Relaxed structures: Zr5Zn

The amount of In in Zr5Zn was varied, by putting it in place of one Zn atom in cells of 54 and 24 atoms. In each cell the atoms and the lattice relaxed.

Zr5Zn (P4/mmm), relaxed in PBEsol (our DFT code):
{"group": "P4/mmm", "cell": {"a": 3.16, "c": 12.542}, "sites": [["Zn", "1d", 0.5, 0.5, 0.5], ["Zr", "1a", 0, 0, 0], ["Zr", "2g", 0, 0, 0.3544], ["Zr", "2h", 0.5, 0.5, 0.1768]]}

Zr5Zn (P4/mmm), relaxed in r2SCAN+SOC (our DFT code):
{"group": "P4/mmm", "cell": {"a": 3.238, "c": 12.484}, "sites": [["Zn", "1d", 0.5, 0.5, 0.5], ["Zr", "1a", 0, 0, 0], ["Zr", "2g", 0, 0, 0.3563], ["Zr", "2h", 0.5, 0.5, 0.1799]]}

Zr5Zn (P4/mmm), relaxed in HSE06 (our DFT code):
{"group": "P4/mmm", "cell": {"a": 3.24, "c": 12.538}, "sites": [["Zn", "1d", 0.5, 0.5, 0.5], ["Zr", "1a", 0, 0, 0], ["Zr", "2g", 0, 0, 0.3549], ["Zr", "2h", 0.5, 0.5, 0.1807]]}

Zr5Zn (P4/mmm), relaxed in HSE03 (our DFT code):
{"group": "P4/mmm", "cell": {"a": 3.242, "c": 12.517}, "sites": [["Zn", "1d", 0.5, 0.5, 0.5], ["Zr", "1a", 0, 0, 0], ["Zr", "2g", 0, 0, 0.3546], ["Zr", "2h", 0.5, 0.5, 0.1802]]}

In substituting for Zn in Zr5Zn (P4/mmm), 11.1% In, relaxed in r2SCAN (our DFT code):
{"group": "P4/mmm", "cell": {"a": 9.75, "c": 12.481}, "sites": [["In", "1b", 0, 0, 0.5], ["Zn", "4k", 0.335, 0.335, 0.5], ["Zn", "4m", 0, 0.3337, 0.5], ["Zr", "1c", 0.5, 0.5, 0], ["Zr", "2g", 0, 0, 0.1803], ["Zr", "2h", 0.5, 0.5, 0.3554], ["Zr", "4j", 0.165, 0.165, 0], ["Zr", "4n", 0.1655, 0.5, 0], ["Zr", "8r", 0.1718, 0.1718, 0.3528], ["Zr", "8r", 0.3342, 0.3342, 0.1782], ["Zr", "8s", 0, 0.3342, 0.1786], ["Zr", "8t", 0.1672, 0.5, 0.356]]}

In substituting for Zn in Zr5Zn (P4/mmm), 11.1% In, relaxed in PBEsol (our DFT code):
{"group": "P4/mmm", "cell": {"a": 9.451, "c": 12.703}, "sites": [["In", "1b", 0, 0, 0.5], ["Zn", "4k", 0.3312, 0.3312, 0.5], ["Zn", "4m", 0, 0.3312, 0.5], ["Zr", "1c", 0.5, 0.5, 0], ["Zr", "2g", 0, 0, 0.1733], ["Zr", "2h", 0.5, 0.5, 0.356], ["Zr", "4j", 0.1672, 0.1672, 0], ["Zr", "4n", 0.1673, 0.5, 0], ["Zr", "8r", 0.1703, 0.1703, 0.3488], ["Zr", "8r", 0.3347, 0.3347, 0.1758], ["Zr", "8s", 0, 0.3347, 0.1742], ["Zr", "8t", 0.1664, 0.5, 0.3541]]}

In substituting for Zn in Zr5Zn (P4/mmm), 11.1% In, relaxed in HSE06 (our DFT code):
{"group": "P4/mmm", "cell": {"a": 9.725, "c": 12.606}, "sites": [["In", "1b", 0, 0, 0.5], ["Zn", "4k", 0.3343, 0.3343, 0.5], ["Zn", "4m", 0, 0.3347, 0.5], ["Zr", "1c", 0.5, 0.5, 0], ["Zr", "2g", 0, 0, 0.1795], ["Zr", "2h", 0.5, 0.5, 0.3538], ["Zr", "4j", 0.1647, 0.1647, 0], ["Zr", "4n", 0.1657, 0.5, 0], ["Zr", "8r", 0.1711, 0.1711, 0.3515], ["Zr", "8r", 0.3341, 0.3341, 0.179], ["Zr", "8s", 0, 0.3338, 0.1793], ["Zr", "8t", 0.1671, 0.5, 0.3542]]}

In substituting for Zn in Zr5Zn (P4/mmm), 11.1% In, relaxed in HSE03 (our DFT code):
{"group": "P4/mmm", "cell": {"a": 9.726, "c": 12.596}, "sites": [["In", "1b", 0, 0, 0.5], ["Zn", "4k", 0.3342, 0.3342, 0.5], ["Zn", "4m", 0, 0.3344, 0.5], ["Zr", "1c", 0.5, 0.5, 0], ["Zr", "2g", 0, 0, 0.1792], ["Zr", "2h", 0.5, 0.5, 0.3537], ["Zr", "4j", 0.1648, 0.1648, 0], ["Zr", "4n", 0.1656, 0.5, 0], ["Zr", "8r", 0.1711, 0.1711, 0.3511], ["Zr", "8r", 0.3341, 0.3341, 0.1785], ["Zr", "8s", 0, 0.3339, 0.1788], ["Zr", "8t", 0.1671, 0.5, 0.3539]]}

In substituting for Zn in Zr5Zn (P4/mmm), 25% In, relaxed in r2SCAN (our DFT code):
{"group": "I4/mmm", "cell": {"a": 6.49, "c": 25.258}, "sites": [["In", "2b", 0, 0, 0.5], ["Zn", "2a", 0, 0, 0], ["Zn", "4c", 0, 0.5, 0], ["Zr", "4e", 0, 0, 0.1625], ["Zr", "4e", 0, 0, 0.3388], ["Zr", "8f", 0.25, 0.25, 0.25], ["Zr", "8g", 0, 0.5, 0.1616], ["Zr", "16m", 0.2434, 0.2434, 0.0745]]}

In substituting for Zn in Zr5Zn (P4/mmm), 25% In, relaxed in PBEsol (our DFT code):
{"group": "I4/mmm", "cell": {"a": 6.293, "c": 25.687}, "sites": [["In", "2b", 0, 0, 0.5], ["Zn", "2a", 0, 0, 0], ["Zn", "4c", 0, 0.5, 0], ["Zr", "4e", 0, 0, 0.164], ["Zr", "4e", 0, 0, 0.3369], ["Zr", "8f", 0.25, 0.25, 0.25], ["Zr", "8g", 0, 0.5, 0.1636], ["Zr", "16m", 0.244, 0.244, 0.0758]]}

In substituting for Zn in Zr5Zn (P4/mmm), 25% In, relaxed in r2SCAN+SOC (our DFT code):
{"group": "I4/mmm", "cell": {"a": 6.49, "c": 25.26}, "sites": [["In", "2b", 0, 0, 0.5], ["Zn", "2a", 0, 0, 0], ["Zn", "4c", 0, 0.5, 0], ["Zr", "4e", 0, 0, 0.1625], ["Zr", "4e", 0, 0, 0.3389], ["Zr", "8f", 0.25, 0.25, 0.25], ["Zr", "8g", 0, 0.5, 0.1616], ["Zr", "16m", 0.2434, 0.2434, 0.0745]]}

In substituting for Zn in Zr5Zn (P4/mmm), 25% In, relaxed in HSE06 (our DFT code):
{"group": "I4/mmm", "cell": {"a": 6.502, "c": 25.289}, "sites": [["In", "2b", 0, 0, 0.5], ["Zn", "2a", 0, 0, 0], ["Zn", "4c", 0, 0.5, 0], ["Zr", "4e", 0, 0, 0.1617], ["Zr", "4e", 0, 0, 0.3396], ["Zr", "8f", 0.25, 0.25, 0.25], ["Zr", "8g", 0, 0.5, 0.1609], ["Zr", "16m", 0.2436, 0.2436, 0.0749]]}

In substituting for Zn in Zr5Zn (P4/mmm), 25% In, relaxed in HSE03 (our DFT code):
{"group": "I4/mmm", "cell": {"a": 6.495, "c": 25.321}, "sites": [["In", "2b", 0, 0, 0.5], ["Zn", "2a", 0, 0, 0], ["Zn", "4c", 0, 0.5, 0], ["Zr", "4e", 0, 0, 0.162], ["Zr", "4e", 0, 0, 0.3391], ["Zr", "8f", 0.25, 0.25, 0.25], ["Zr", "8g", 0, 0.5, 0.1613], ["Zr", "16m", 0.2437, 0.2437, 0.0752]]}

In substituting for Zn in Zr5Zn (P4/mmm), 25% In, relaxed in LDA (CP2K):
{"group": "I4/mmm", "cell": {"a": 6.226, "c": 25.51}, "sites": [["In", "2b", 0, 0, 0.5], ["Zn", "2a", 0, 0, 0], ["Zn", "4c", 0, 0.5, 0], ["Zr", "4e", 0, 0, 0.1642], ["Zr", "4e", 0, 0, 0.3367], ["Zr", "8f", 0.25, 0.25, 0.25], ["Zr", "8g", 0, 0.5, 0.1637], ["Zr", "16m", 0.2438, 0.2438, 0.0757]]}
